Ba3CaRh2O8 (P-3m1)

This crystal was built from Ba3CaCo2O8 (P-3m1) by replacing Co by Rh.

Method
We optimised the atoms and lattice with plane-wave r2SCAN in VASP, keeping the symmetry. We then ran the hybrid HSE06 (VASP) on the result.

Computing times, on virtual CPUs of a shared Intel Xeon server
Method | k-points | One run
r2SCAN (VASP) | 6×6×4 | not given
HSE06 (VASP) | 6×6×4 | not given
PBEsol+DMFT (w2dynamics) | 6×6×4 | 11 min on 8 CPUs
One run is the wall time to compute the 14-atom cell from scratch, at fixed geometry with those k-points, plus any analysis of its bands, orbitals and charges, which differs between methods. HSE06 (VASP) takes its exact exchange from every second k-point along each axis. DMFT's k-points and times are for primitive cells, which can have fewer atoms, and one run covers its bands and all the iterations of its loop.

A machine-learned potential finds that this structure, once disturbed, distorts and gains at least 119 meV per atom. Bulk Ba3CaRh2O8 was computed with parallel spins. At its relaxed geometry under PBEsol, one antiparallel start ends within 15 meV per magnetic atom, so the true order is left open. That test may not hold for r2SCAN, which finds much larger moments.

Properties
Property | Method and value
Band gap (eV) | r2SCAN gives 0.35, HSE06 gives 1.57
Formation energy (eV/atom) | r2SCAN gives −1.992
Spin moment per atom (μB) | r2SCAN gives 0.14, HSE06 gives 0.14
Volume per atom (Å³) | r2SCAN gives 16.48

In r2SCAN the valence edge is mainly O p and Rh d; the conduction edge is mainly Rh d and O p. Dynamical mean-field theory (PBEsol+DMFT in w2dynamics; U = 4.5 eV and J = 0.67 eV on Rh d; a static U of 8 eV on O p) describes the paramagnet at 600 K. Such results depend on U and J, and a gap is typically 0.6 eV off. The paramagnet is an insulator, whose states are 47% Rh d just below the gap and 56% just above. It has a gap of about 0.5 eV and no large unscreened d moment.

Stability
At 0 K, the machine-learned potential MACE-MPA-0 finds it unstable, with imaginary vibration at the zone centre (down to 157i cm⁻¹).

Structure
The crystal is trigonal (P-3m1). Its primitive cell in fractional coordinates:
a, b, c = 5.825, 5.825, 7.853 Å; α, β, γ = 90°, 90°, 120°
O 0.3333 0.6667 0.0493
O 0.6667 0.3333 0.9507
O 0.1765 0.8235 0.6772
O 0.8235 0.1765 0.3228
O 0.1765 0.353 0.6772
O 0.8235 0.647 0.3228
O 0.647 0.8235 0.6772
O 0.353 0.1765 0.3228
Ca 0 0 0.5
Rh 0.3333 0.6667 0.8148
Rh 0.6667 0.3333 0.1852
Ba 0 0 0
Ba 0.3333 0.6667 0.3709
Ba 0.6667 0.3333 0.6291